Relaxed structures: InAlSb2

In InAlSb2, every Sb atom was replaced by P or Bi. Each began in the structure of InAlSb2, and the atoms and the lattice relaxed within its symmetry.

InAlSb2 (P-4m2), relaxed in PBEsol+D3(BJ)-ATM+SOC (our DFT code):
{"group": "P-4m2", "cell": {"a": 4.438, "c": 12.518}, "sites": [["Al", "2g", 0, 0.5, 0.8821], ["In", "2g", 0, 0.5, 0.3677], ["Sb", "1b", 0.5, 0.5, 0], ["Sb", "1c", 0.5, 0.5, 0.5], ["Sb", "2e", 0, 0, 0.2343]]}

InAlSb2 (P-4m2), relaxed in revTPSS (VASP):
{"group": "P-4m2", "cell": {"a": 4.498, "c": 12.713}, "sites": [["Al", "2g", 0, 0.5, 0.8822], ["In", "2g", 0, 0.5, 0.3676], ["Sb", "1b", 0.5, 0.5, 0], ["Sb", "1c", 0.5, 0.5, 0.5], ["Sb", "2e", 0, 0, 0.2342]]}

InAlSb2 (P-4m2), relaxed in HISS+SOC (our DFT code):
{"group": "P-4m2", "cell": {"a": 4.466, "c": 12.663}, "sites": [["Al", "2g", 0, 0.5, 0.8816], ["In", "2g", 0, 0.5, 0.3682], ["Sb", "1b", 0.5, 0.5, 0], ["Sb", "1c", 0.5, 0.5, 0.5], ["Sb", "2e", 0, 0, 0.2353]]}

InAlP2 (P-4m2), relaxed in PBEsol+D3(BJ)-ATM+SOC (our DFT code):
{"group": "P-4m2", "cell": {"a": 3.979, "c": 11.245}, "sites": [["Al", "2g", 0, 0.5, 0.8842], ["In", "2g", 0, 0.5, 0.3655], ["P", "1b", 0.5, 0.5, 0], ["P", "1c", 0.5, 0.5, 0.5], ["P", "2e", 0, 0, 0.2296]]}

InAlP2 (P-4m2), relaxed in revTPSS (VASP):
{"group": "P-4m2", "cell": {"a": 4.022, "c": 11.412}, "sites": [["Al", "2g", 0, 0.5, 0.8848], ["In", "2g", 0, 0.5, 0.3649], ["P", "1b", 0.5, 0.5, 0], ["P", "1c", 0.5, 0.5, 0.5], ["P", "2e", 0, 0, 0.2283]]}

InAlP2 (P-4m2), relaxed in HISS+SOC (our DFT code):
{"group": "P-4m2", "cell": {"a": 3.996, "c": 11.33}, "sites": [["Al", "2g", 0, 0.5, 0.8838], ["In", "2g", 0, 0.5, 0.366], ["P", "1b", 0.5, 0.5, 0], ["P", "1c", 0.5, 0.5, 0.5], ["P", "2e", 0, 0, 0.2307]]}

InAlBi2 (P-4m2), relaxed in r2SCAN (our DFT code):
{"group": "P-4m2", "cell": {"a": 4.642, "c": 13.117}, "sites": [["Al", "2g", 0, 0.5, 0.8821], ["Bi", "1b", 0.5, 0.5, 0], ["Bi", "1c", 0.5, 0.5, 0.5], ["Bi", "2e", 0, 0, 0.2344], ["In", "2g", 0, 0.5, 0.3677]]}

InAlBi2 (P-4m2), relaxed in PBEsol (VASP):
{"group": "P-4m2", "cell": {"a": 4.628, "c": 13.026}, "sites": [["Al", "2g", 0, 0.5, 0.8821], ["Bi", "1b", 0.5, 0.5, 0], ["Bi", "1c", 0.5, 0.5, 0.5], ["Bi", "2e", 0, 0, 0.2346], ["In", "2g", 0, 0.5, 0.3678]]}

InAlBi2 (P-4m2), relaxed in PBEsol+D3(BJ)-ATM+SOC (our DFT code):
{"group": "P-4m2", "cell": {"a": 4.583, "c": 12.959}, "sites": [["Al", "2g", 0, 0.5, 0.8826], ["Bi", "1b", 0.5, 0.5, 0], ["Bi", "1c", 0.5, 0.5, 0.5], ["Bi", "2e", 0, 0, 0.2337], ["In", "2g", 0, 0.5, 0.3672]]}

InAlBi2 (P-4m2), relaxed in revTPSS (VASP):
{"group": "P-4m2", "cell": {"a": 4.65, "c": 13.098}, "sites": [["Al", "2g", 0, 0.5, 0.8822], ["Bi", "1b", 0.5, 0.5, 0], ["Bi", "1c", 0.5, 0.5, 0.5], ["Bi", "2e", 0, 0, 0.2344], ["In", "2g", 0, 0.5, 0.3676]]}

InAlBi2 (P-4m2), relaxed in HISS+SOC (our DFT code):
{"group": "P-4m2", "cell": {"a": 4.598, "c": 13.116}, "sites": [["Al", "2g", 0, 0.5, 0.882], ["Bi", "1b", 0.5, 0.5, 0], ["Bi", "1c", 0.5, 0.5, 0.5], ["Bi", "2e", 0, 0, 0.2348], ["In", "2g", 0, 0.5, 0.3678]]}

InAlBi2 (P-4m2), relaxed in LDA (CP2K):
{"group": "P-4m2", "cell": {"a": 4.569, "c": 12.884}, "sites": [["Al", "2g", 0, 0.5, 0.882], ["Bi", "1b", 0.5, 0.5, 0], ["Bi", "1c", 0.5, 0.5, 0.5], ["Bi", "2e", 0, 0, 0.2348], ["In", "2g", 0, 0.5, 0.3679]]}

InAlBi2 (P-4m2), held on the lattice of InAlSb2, relaxed in r2SCAN (our DFT code):
{"group": "P-4m2", "cell": {"a": 4.498, "c": 12.729}, "sites": [["Al", "2g", 0, 0.5, 0.8825], ["Bi", "1b", 0.5, 0.5, 0], ["Bi", "1c", 0.5, 0.5, 0.5], ["Bi", "2e", 0, 0, 0.2335], ["In", "2g", 0, 0.5, 0.3673]]}

InAlBi2 (P-4m2), held on the lattice of InAlSb2, relaxed in PBEsol (VASP):
{"group": "P-4m2", "cell": {"a": 4.487, "c": 12.661}, "sites": [["Al", "2g", 0, 0.5, 0.8825], ["Bi", "1b", 0.5, 0.5, 0], ["Bi", "1c", 0.5, 0.5, 0.5], ["Bi", "2e", 0, 0, 0.2337], ["In", "2g", 0, 0.5, 0.3674]]}

InAlBi2 (P-4m2), held on the lattice of InAlSb2, relaxed in PBEsol+D3(BJ)-ATM+SOC (our DFT code):
{"group": "P-4m2", "cell": {"a": 4.438, "c": 12.517}, "sites": [["Al", "2g", 0, 0.5, 0.8829], ["Bi", "1b", 0.5, 0.5, 0], ["Bi", "1c", 0.5, 0.5, 0.5], ["Bi", "2e", 0, 0, 0.2328], ["In", "2g", 0, 0.5, 0.3669]]}

InAlBi2 (P-4m2), held on the lattice of InAlSb2, relaxed in revTPSS (VASP):
{"group": "P-4m2", "cell": {"a": 4.498, "c": 12.713}, "sites": [["Al", "2g", 0, 0.5, 0.8825], ["Bi", "1b", 0.5, 0.5, 0], ["Bi", "1c", 0.5, 0.5, 0.5], ["Bi", "2e", 0, 0, 0.2336], ["In", "2g", 0, 0.5, 0.3673]]}

InAlBi2 (P-4m2), held on the lattice of InAlSb2, relaxed in HISS+SOC (our DFT code):
{"group": "P-4m2", "cell": {"a": 4.467, "c": 12.658}, "sites": [["Al", "2g", 0, 0.5, 0.8823], ["Bi", "1b", 0.5, 0.5, 0], ["Bi", "1c", 0.5, 0.5, 0.5], ["Bi", "2e", 0, 0, 0.2339], ["In", "2g", 0, 0.5, 0.3675]]}
